Relaxed structures: PbGeCSi

Hydrostatic pressure was applied to PbGeCSi. The atoms and the lattice relaxed at each pressure.

PbGeCSi (P3m1), unstable to distortion according to a learned potential, relaxed in rev-vdW-DF2 (VASP):
{"group": "P3m1", "cell": {"a": 3.602, "c": 21.822}, "sites": [["C", "1a", 0, 0, 0.858], ["C", "1b", "1/3", "2/3", 0.0041], ["C", "1c", "2/3", "1/3", 0.5593], ["Ge", "1a", 0, 0, 0.4226], ["Ge", "1b", "1/3", "2/3", 0.6941], ["Ge", "1c", "2/3", "1/3", 0.2595], ["Pb", "1a", 0, 0, 0.9652], ["Pb", "1b", "1/3", "2/3", 0.1122], ["Pb", "1b", "1/3", "2/3", 0.8197], ["Si", "1a", 0, 0, 0.5329], ["Si", "1c", "2/3", "1/3", 0.3721], ["Si", "1c", "2/3", "1/3", 0.6465]]}

PbGeCSi (P3m1), at 1.5 GPa, relaxed in rev-vdW-DF2 (VASP):
{"group": "P3m1", "cell": {"a": 3.573, "c": 21.606}, "sites": [["C", "1a", 0, 0, 0.8593], ["C", "1b", "1/3", "2/3", 0.0064], ["C", "1c", "2/3", "1/3", 0.5583], ["Ge", "1a", 0, 0, 0.4212], ["Ge", "1b", "1/3", "2/3", 0.6945], ["Ge", "1c", "2/3", "1/3", 0.2561], ["Pb", "1a", 0, 0, 0.967], ["Pb", "1b", "1/3", "2/3", 0.1154], ["Pb", "1b", "1/3", "2/3", 0.8205], ["Si", "1a", 0, 0, 0.532], ["Si", "1c", "2/3", "1/3", 0.3693], ["Si", "1c", "2/3", "1/3", 0.6462]]}

PbGeCSi (P3m1), at 3 GPa, relaxed in rev-vdW-DF2 (VASP):
{"group": "P3m1", "cell": {"a": 3.546, "c": 21.438}, "sites": [["C", "1a", 0, 0, 0.8604], ["C", "1b", "1/3", "2/3", 0.0082], ["C", "1c", "2/3", "1/3", 0.5576], ["Ge", "1a", 0, 0, 0.4202], ["Ge", "1b", "1/3", "2/3", 0.6949], ["Ge", "1c", "2/3", "1/3", 0.2534], ["Pb", "1a", 0, 0, 0.9683], ["Pb", "1b", "1/3", "2/3", 0.1178], ["Pb", "1b", "1/3", "2/3", 0.821], ["Si", "1a", 0, 0, 0.5314], ["Si", "1c", "2/3", "1/3", 0.3671], ["Si", "1c", "2/3", "1/3", 0.6459]]}

PbGeCSi (P3m1), at 6 GPa, relaxed in rev-vdW-DF2 (VASP):
{"group": "P3m1", "cell": {"a": 3.5, "c": 21.18}, "sites": [["C", "1a", 0, 0, 0.8619], ["C", "1b", "1/3", "2/3", 0.0107], ["C", "1c", "2/3", "1/3", 0.5565], ["Ge", "1a", 0, 0, 0.4191], ["Ge", "1b", "1/3", "2/3", 0.6956], ["Ge", "1c", "2/3", "1/3", 0.2497], ["Pb", "1a", 0, 0, 0.9699], ["Pb", "1b", "1/3", "2/3", 0.1211], ["Pb", "1b", "1/3", "2/3", 0.8216], ["Si", "1a", 0, 0, 0.5306], ["Si", "1c", "2/3", "1/3", 0.3638], ["Si", "1c", "2/3", "1/3", 0.6456]]}
